Relaxed structures: BaNiF6

In BaNiF6, every F atom was replaced by Cl or Br. Each began in the structure of BaNiF6, and the atoms and the lattice relaxed within its symmetry.

BaNiF6 (R-3m), relaxed in r2SCAN (VASP):
{"group": "R-3m", "cell": {"a": 7.308, "c": 6.96}, "sites": [["Ba", "3a", 0, 0, 0], ["F", "18h", 0.1071, 0.5535, 0.3192], ["Ni", "3b", 0, 0, 0.5]]}

BaNiF6 (R-3m), relaxed in PBEsol (VASP):
{"group": "R-3m", "cell": {"a": 7.298, "c": 6.902}, "sites": [["Ba", "3a", 0, 0, 0], ["F", "18h", 0.1068, 0.5534, 0.3214], ["Ni", "3b", 0, 0, 0.5]]}

BaNiCl6 (R-3m), unstable to distortion according to a learned potential, relaxed in r2SCAN (VASP):
{"group": "R-3m", "cell": {"a": 9.295, "c": 7.824}, "sites": [["Ba", "3a", 0, 0, 0], ["Cl", "18h", 0.1077, 0.5539, 0.3328], ["Ni", "3b", 0, 0, 0.5]]}

BaNiCl6 (R-3m), unstable to distortion according to a learned potential, relaxed in PBEsol (VASP):
{"group": "R-3m", "cell": {"a": 9.167, "c": 7.656}, "sites": [["Ba", "3a", 0, 0, 0], ["Cl", "18h", 0.1053, 0.5527, 0.3353], ["Ni", "3b", 0, 0, 0.5]]}

BaNiCl6 (R-3m), unstable to distortion according to a learned potential, relaxed in LDA (SIESTA):
{"group": "R-3m", "cell": {"a": 8.895, "c": 7.628}, "sites": [["Ba", "3a", 0, 0, 0], ["Cl", "18h", 0.0989, 0.5494, 0.3353], ["Ni", "3b", 0, 0, 0.5]]}

BaNiBr6 (R-3m), unstable to distortion according to a learned potential, relaxed in PBEsol (VASP):
{"group": "R-3m", "cell": {"a": 9.798, "c": 7.912}, "sites": [["Ba", "3a", 0, 0, 0], ["Br", "18h", 0.1013, 0.5506, 0.3398], ["Ni", "3b", 0, 0, 0.5]]}

BaNiBr6 (R-3m), unstable to distortion according to a learned potential, relaxed in LDA (SIESTA):
{"group": "R-3m", "cell": {"a": 9.503, "c": 7.945}, "sites": [["Ba", "3a", 0, 0, 0], ["Br", "18h", 0.0961, 0.548, 0.3382], ["Ni", "3b", 0, 0, 0.5]]}
